Relaxed structures: SnGeTe2

One point defect at a time was put into SnGeTe2: Te-on-Ge antisite (site 1 of 2); Te interstitial. The perfect cell has 24 atoms. Its lattice was held, and the atoms relaxed.

SnGeTe2 (Pm), relaxed in PBEsol (Quantum ESPRESSO):
{"group": "Pm", "cell": {"a": 4.326, "b": 12.929, "c": 6.17, "beta": 91.18}, "sites": [["Ge", "1b", 0.9851, 0.5, 0.9885], ["Ge", "2c", 0.5033, 0.3403, 0.4885], ["Sn", "1a", 0.4924, 0, 0.5046], ["Sn", "2c", 0.9809, 0.1733, 0.0043], ["Te", "1a", 0.4669, 0, 0.0184], ["Te", "1b", 0.9671, 0.5, 0.5304], ["Te", "2c", 0.4692, 0.345, 0.0314], ["Te", "2c", 0.9649, 0.1784, 0.5178]]}

A neutral Te-on-Ge antisite (site 1 of 2) in SnGeTe2 (Pm), 24-atom cell, relaxed in PBEsol (Quantum ESPRESSO):
24
Lattice="-6.0707 -4.34 0 6.27 -4.3106 0 0.0997 -4.3253 12.9289" pbc="T T T"
Sn -2.878 -6.537 2.149
Te 0.173 -2.287 2.133
Te 0.273 -6.612 2.177
Sn 3.293 -6.523 2.161
Sn 0.166 -4.413 4.335
Sn 0.269 -8.75 4.385
Te -2.867 -4.468 4.457
Te 3.309 -4.459 4.45
Ge -3.007 -6.507 6.536
Te 0.305 -6.519 6.484
Ge 3.137 -6.473 6.512
Te 0.23 -2.362 6.537
Te -2.982 -8.796 8.619
Te 3.441 -8.787 8.619
Te 0.246 -8.732 8.619
Ge 0.144 -4.409 8.619
Te 0.429 -11.013 10.702
Ge -3.007 -6.507 10.702
Ge 3.137 -6.473 10.727
Te 0.305 -6.519 10.754
Te -2.761 -8.799 12.789
Te 3.403 -8.778 12.782
Sn 0.269 -8.75 12.853
Sn 0.166 -4.413 12.903

A neutral Te interstitial in SnGeTe2 (Pm), 24-atom cell, relaxed in PBEsol (Quantum ESPRESSO):
25
Lattice="-6.0707 -4.34 0 6.27 -4.3106 0 0.0997 -4.3253 12.9289" pbc="T T T"
Sn 0.051 -0.091 0.035
Sn 0.228 -4.422 0.1
Te -0.31 -6.564 2.194
Te -0.398 -2.317 2.204
Sn 2.921 -7.332 2.268
Sn -3.253 -5.937 2.25
Te 2.875 -4.466 2.459
Sn 0.385 -4.425 4.373
Sn 0.498 -8.741 4.47
Te -2.559 -4.449 4.918
Te 3.706 -4.396 5.172
Te -5.615 -6.583 6.649
Te 0.595 -6.616 6.648
Ge 3.381 -6.684 6.831
Ge -2.837 -6.468 6.857
Te -2.503 -8.759 8.675
Ge 0.348 -8.733 8.694
Te 3.684 -8.737 8.788
Ge 0.273 -4.409 8.764
Ge 3.257 -6.514 10.64
Te 0.561 -10.932 10.699
Ge -2.891 -6.637 10.651
Te 0.442 -6.576 10.699
Te 3.518 -8.739 12.443
Te -2.613 -8.765 12.504
